SrLa2Ag (P4mm)

The starting structure is a calculated one from the Alexandria database (agm003167682).

We optimised the atoms and lattice with plane-wave r2SCAN in our DFT code, keeping the symmetry. We then ran the hybrid HSE06 (our DFT code) on the result. For comparison we relaxed it with PBEsol (our DFT code) and r2SCAN+D3(BJ)-ATM+SOC (our DFT code).

Computing times, on virtual CPUs of a shared AMD EPYC server
Method | k-points | One run
r2SCAN (our DFT code) | 9×9×4 | 37 s on 1 CPU
r2SCAN (VASP) | 9×9×4 | not given
PBEsol (our DFT code) | 9×9×4 | 28 s on 1 CPU
v2-sregTM (VASP) | 9×9×4 | not given
r2SCAN+D3(BJ)-ATM+SOC (our DFT code) | 9×9×4 | 96 s on 1 CPU
HSE03 (our DFT code) | 9×9×4 | 98 s on 4 CPUs
HSE06 (our DFT code) | 9×9×4 | 74 s on 4 CPUs
One run is the wall time to compute the 4-atom cell from scratch, at fixed geometry with those k-points, plus any analysis of its bands, orbitals and charges, which differs between methods.

The Fermi velocity is from interpolated bands, which at times puts it 10 to 20% too low. HSE06 tends to make a metal's bands too wide and its moments too large, so a GGA is often nearer to measurement. The density of states is a broadened average over interpolated bands, and can be 20% or more from the value at the Fermi level itself.

Property | r2SCAN | HSE06 | PBEsol | r2SCAN+D3(BJ)-ATM+SOC
Formation energy (eV/atom) | −0.087 | n/a | −0.072 | −0.079
Volume per atom (Å³) | 35.10 | n/a | 32.69 | 34.26
Bulk modulus (GPa) | n/a | n/a | 27 | n/a
Density of states at E_F (states/eV per atom) | 1.26 | 1.11 | 1.25 | 1.22
Highest phonon at Γ (cm⁻¹) | n/a | n/a | 106 | n/a
Mean Fermi velocity (10⁵ m/s) | 2.4 | 2.6 | 2.4 | 2.5

It has no band gap in r2SCAN. It has none in HSE03 or HSE06 either. With 12×12×5 k-points in place of 9×9×4, r2SCAN gives a mean Fermi velocity of 2.7 × 10⁵ m/s.

At 0 K, PBEsol finds no imaginary vibration at the zone centre, though the machine-learned potential PET-OMAD-S finds almost no stiffness against one strain.

The crystal is tetragonal (P4mm). Its primitive cell in JSON:
{"lattice_angstrom": [[0.0, 3.8515, 0.0], [3.8515, 0.0, 0.0], [0.0, 0.0, -9.4634]], "species": ["Sr", "Ag", "La", "La"], "fractional": [[0.0, 0.0, 0.996], [0.5, 0.5, 0.7819], [0.0, 0.0, 0.5946], [0.5, 0.5, 0.3344]]}